Relaxed structures: LiMgAs

Films of LiMgAs with (110) faces were cut to different thicknesses. Each has the bulk's composition, and bare surfaces. The in-plane lattice was held at the bulk's, and all atoms relaxed.

The (110) surface of LiMgAs (F-43m), 4.4 Å film, relaxed in r2SCAN (VASP):
6
Lattice="6.1572 0 0 0 4.3538 0 0 0 15.1934" pbc="T T F"
Li 3.191 2.177 6.407
As 4.68 0 6.521
Mg 5.984 2.177 6.857
Mg 2.905 0 8.337
As 1.601 2.177 8.672
Li 0.112 0 8.787

The (110) surface of LiMgAs (F-43m), 4.4 Å film, relaxed in PBE (GPAW):
6
Lattice="6.209 0 0 0 4.3904 0 0 0 15.1934" pbc="T T F"
Li 3.212 2.195 6.417
As 4.716 0 6.491
Mg 6.042 2.195 6.855
Mg 2.937 0 8.339
As 1.612 2.195 8.703
Li 0.108 0 8.777

The (110) surface of LiMgAs (F-43m), 6.6 Å film, relaxed in r2SCAN (VASP):
9
Lattice="6.1572 0 0 0 4.3538 0 0 0 17.3867" pbc="T T F"
As 4.623 0 6.446
Li 3.154 2.177 6.449
Mg 5.918 2.177 6.82
Li 0.082 0 8.693
Mg 3.233 0 8.693
As 1.622 2.177 8.693
Mg 5.918 2.177 10.566
As 4.623 0 10.941
Li 3.154 2.177 10.938

The (110) surface of LiMgAs (F-43m), 6.6 Å film, relaxed in PBE (GPAW):
9
Lattice="6.209 0 0 0 4.3904 0 0 0 17.3867" pbc="T T F"
As 4.653 0 6.4
Li 3.169 2.195 6.444
Mg 5.956 2.195 6.826
Li 0.102 0 8.693
Mg 3.291 0 8.693
As 1.648 2.195 8.693
Mg 5.956 2.195 10.56
Li 3.169 2.195 10.943
As 4.653 0 10.987

The (110) surface of LiMgAs (F-43m), 8.8 Å film, relaxed in r2SCAN (VASP) (doubtful):
12
Lattice="6.1572 0 0 0 4.3538 0 0 0 19.5801" pbc="T T F"
As 4.613 0 6.499
Li 3.139 2.177 6.47
Mg 5.912 2.177 6.834
Li 0.055 0 8.74
Mg 3.157 0 8.668
As 1.597 2.177 8.659
Li 3.133 2.177 10.84
As 4.675 0 10.922
Mg 0.079 2.177 10.912
Mg 2.833 0 12.746
Li 0.06 0 13.11
As 1.534 2.177 13.081

The (110) surface of LiMgAs (F-43m), 8.8 Å film, relaxed in PBE (GPAW):
12
Lattice="6.209 0 0 0 4.3904 0 0 0 19.5801" pbc="T T F"
As 4.64 0 6.445
Li 3.152 2.195 6.451
Mg 5.95 2.195 6.825
As 1.618 2.195 8.648
Li 0.066 0 8.722
Mg 3.2 0 8.656
As 4.723 0 10.932
Mg 0.096 2.195 10.924
Li 3.171 2.195 10.858
Mg 2.846 0 12.756
Li 0.047 0 13.129
As 1.536 2.195 13.135

The (110) surface of LiMgAs (F-43m), 11.0 Å film, relaxed in r2SCAN (VASP):
15
Lattice="6.1572 0 0 0 4.3538 0 0 0 21.7735" pbc="T T F"
Li 3.11 2.177 6.45
As 4.6 0 6.475
Mg 5.884 2.177 6.854
Li 0.059 0 8.734
Mg 3.167 0 8.663
As 1.593 2.177 8.682
As 4.654 0 10.887
Mg 0.033 2.177 10.887
Li 3.126 2.177 10.887
Li 0.059 0 13.04
Mg 3.167 0 13.111
As 1.593 2.177 13.091
Mg 5.884 2.177 14.92
As 4.6 0 15.299
Li 3.11 2.177 15.324

The (110) surface of LiMgAs (F-43m), 11.0 Å film, relaxed in PBE (GPAW):
15
Lattice="6.209 0 0 0 4.3904 0 0 0 21.7735" pbc="T T F"
As 4.631 0 6.416
Li 3.141 2.195 6.438
Mg 5.93 2.195 6.836
Mg 3.202 0 8.638
Li 0.055 0 8.719
As 1.611 2.195 8.666
As 4.692 0 10.887
Mg 0.033 2.195 10.887
Li 3.152 2.195 10.887
Li 0.055 0 13.054
Mg 3.202 0 13.135
As 1.611 2.195 13.107
Mg 5.93 2.195 14.938
Li 3.141 2.195 15.336
As 4.631 0 15.357
